Trigonal Zn2ZrTiO6 from first principles

This crystal was derived from CdZrO3 (R32; itself made from Al2O3 by substitution) by replacing 50% of the Zr by Ti in an ordered pattern, then replacing Cd by Zn.

How was it computed?
We optimised the atoms and lattice with plane-wave PBEsol in GPAW, keeping the symmetry. We then ran the hybrid PBE0 (VASP) and optB86b-vdW+U (VASP; U = 4.2 eV on Ti d, U = 4.5 eV on Mn d, U = 7.5 eV on Zn d) on the result. For comparison we relaxed it with the machine-learned potential SevenNet-0.

Computing times, on virtual CPUs of a shared server
Method | k-points | One run
PBEsol (GPAW) | 5×5×5 | 3.8 min on 2 CPUs
optB86b-vdW+U (VASP) | 5×5×5 | not given
mBJ (VASP) | 5×5×5 | not given
PBE0 (VASP) | 3×3×3 | not given
SevenNet-0 | n/a | under 1 s on 1 CPU
One run is the wall time to compute the 10-atom cell from scratch, at fixed geometry with those k-points, plus any analysis of its bands, orbitals and charges, which differs between methods.

In PBEsol, the valence edge lies off the points of symmetry and was only roughly located, which at times puts the hole mass 10% or more off.

Where are the atoms?
The crystal is trigonal (R3). Its primitive cell in extended XYZ format, in Å:
10
Lattice="2.5972 1.4995 4.8339 -2.5972 1.4995 4.8339 0 -2.9989 4.8339" pbc="T T T"
O 0.859 1.452 5.001
O -0.712 -1.328 7.283
O 0.827 -1.47 5.001
O -1.687 0.018 5.001
O -0.794 1.281 7.283
O 1.506 0.048 7.283
Ti 0 0 5.796
Zr 0 0 8.794
Zn 0 0 12.308
Zn 0 0 1.506

Zr has 6 O at 2.05 to 2.13 Å; Ti has 6 O at 1.86 to 2.12 Å.

What does the calculation predict?
Band gap (eV): PBEsol gives 2.70, PBE0 gives 5.17, optB86b-vdW+U gives 3.48
Formation energy (eV/atom): PBEsol gives −2.497
Volume per atom (Å³): PBEsol gives 11.30, SevenNet-0 gives 11.83
Bulk modulus (GPa): SevenNet-0 gives 92
Harmonic-mean electron mass (m_e): PBEsol gives 0.914
Harmonic-mean hole mass (m_e): PBEsol gives 1.55

In PBEsol the gap is indirect; the valence edge is mainly O p and Zn d; the conduction edge is mainly Ti d.

What is known of its stability?
At 0 K, SevenNet-0 finds no imaginary vibration in a supercell of 80 atoms.